Relaxed structures: ScZnInO4

In ScZnInO4, every Sc atom was replaced by Al or Ga. Each began in the structure of ScZnInO4, and the atoms and the lattice relaxed within its symmetry.

AlZnInO4 (R3m), held on the lattice of ScZnInO4, relaxed in PBEsol (Quantum ESPRESSO):
{"group": "R3m", "cell": {"a": 3.392, "c": 26.363}, "sites": [["Al", "3a", 0, 0, 0.7869], ["In", "3a", 0, 0, 0.0047], ["O", "3a", 0, 0, 0.1206], ["O", "3a", 0, 0, 0.2962], ["O", "3a", 0, 0, 0.7135], ["O", "3a", 0, 0, 0.8603], ["Zn", "3a", 0, 0, 0.2177]]}
